HfRu2IrO8 (C2/m)

The starting structure is that of IrO2 (P4_2/mnm), with 1/2 of the Ir replaced by Ru and 1/4 of the Ir replaced by Hf in one ordered arrangement.

The geometry is from PBE (Quantum ESPRESSO, 45 Ry cutoff) under symmetry constraints. Values from the machine-learned potential PET-OMat-S follow a separate relaxation.

Computing times, on virtual CPUs of a shared server
Method | k-points | One run
PBE (Quantum ESPRESSO) | 6×6×7 | 2.2 min on 8 CPUs
TPSS (VASP) | 6×6×7 | not given
PET-OMat-S | n/a | under 1 s on 1 CPU
One run is the wall time to compute the 12-atom cell from scratch, at fixed geometry with those k-points, plus any analysis of its bands, orbitals and charges, which differs between methods.

The density of states is a broadened average over interpolated bands, and can be 20% or more from the value at the Fermi level itself.

data_HfRu2IrO8
_symmetry_space_group_name_H-M 'C2/m'
_symmetry_Int_Tables_number 12
_cell_length_a 9.274
_cell_length_b 6.286
_cell_length_c 4.659
_cell_angle_alpha 90
_cell_angle_beta 90.48
_cell_angle_gamma 90
loop_
_atom_site_label
_atom_site_fract_x
_atom_site_fract_y
_atom_site_fract_z
O1 0.1023 0.2442 0.3001
O2 0.346 0 0.1779
O3 0.1545 0 0.8042
Ru1 0.25 0.25 0
Hf1 0 0.5 0.5
Ir1 0 0 0.5

At 0 K, PET-OMat-S finds no imaginary vibration in a supercell of 24 atoms.

Formation energy (eV/atom): PBE gives −1.500
Volume per atom (Å³): PBE gives 11.31, PET-OMat-S gives 11.32
Bulk modulus (GPa): PET-OMat-S gives 231
Density of states within 0.4 eV of E_F (states/eV per atom): PBE gives 0.65

It has no band gap in PBE, and the states at the Fermi level are mainly Ru d and O p. Local-orbital LDA in the program SIESTA disagrees on the formation energy, giving −1.967 eV/atom.